Crystal record: MoCo2Cu (I4/mmm)

This crystal was derived from MoCo2Ni (I4/mmm) by replacing Ni by Cu.

Method
VASP relaxed the cell in PBEsol, with PBE PAW potentials (Co, Cu, Mo_sv), a 500 eV cutoff, Gaussian smearing of 0.1 eV. That geometry also served for r2SCAN (VASP). A copy was also relaxed with the machine-learned potential MACE-MPA-0.

Computing times, on virtual CPUs of a shared Intel Xeon server
Method | k-points | One run
PBEsol (VASP) | 15×15×15 | 2.5 min on 1 CPU
r2SCAN (VASP) | 15×15×15 | 7 min on 2 CPUs
RPA@r2SCAN (VASP) | n/a | 54 min on 16 CPUs
MACE-MPA-0 | n/a | under 1 s on 1 CPU
One run is the wall time to compute the 4-atom cell from scratch, at fixed geometry with those k-points, plus any analysis of its bands, orbitals and charges, which differs between methods. The RPA's time for a cell covers about twenty starts of its program, on the primitive cell and several k-meshes, which count as one run.

The properties listed below are for a state with no moment on Co. The Fermi velocity is from interpolated bands, which at times puts it 10 to 20% too low. The density of states is a broadened average over interpolated bands, and can be 20% or more from the value at the Fermi level itself.

Properties
Property | PBEsol | MACE-MPA-0 | r2SCAN
Formation energy (eV/atom) | 0.043 | 0.084 | n/a
Volume per atom (Å³) | 11.49 | 11.94 | n/a
Bulk modulus (GPa) | n/a | 239 | n/a
Density of states at E_F (states/eV per atom) | 0.63 | n/a | 0.57
Mean Fermi velocity (10⁵ m/s) | 3.5 | n/a | 3.8

It has no band gap in PBEsol, and the states at the Fermi level are mainly Co d. The force field EAM has no result, as it relaxes the crystal to another structure.

Stability
At 0 K, MACE-MPA-0 finds no imaginary vibration in a supercell of 32 atoms. In PBEsol it is unstable against its elements. The RPA's numerical error is about 5 meV per atom in a crystal with a clear gap and 15 in one without, or at times three times that, so it doesn't resolve smaller differences. Its formation energies count from magnetic elements whose own energies can be 0.1 to 0.2 eV per atom off. In RPA@r2SCAN (VASP), at the PBEsol geometry and so with some strain energy, this crystal's formation energy from the elements is 0.150 eV/atom.

Structure
The crystal is tetragonal, I4/mmm (No. 139), with a = 3.675 Å, c = 6.808 Å. Its sites are Co 4d (0, 1/2, 1/4); Cu 2b (0, 0, 1/2); Mo 2a (0, 0, 0).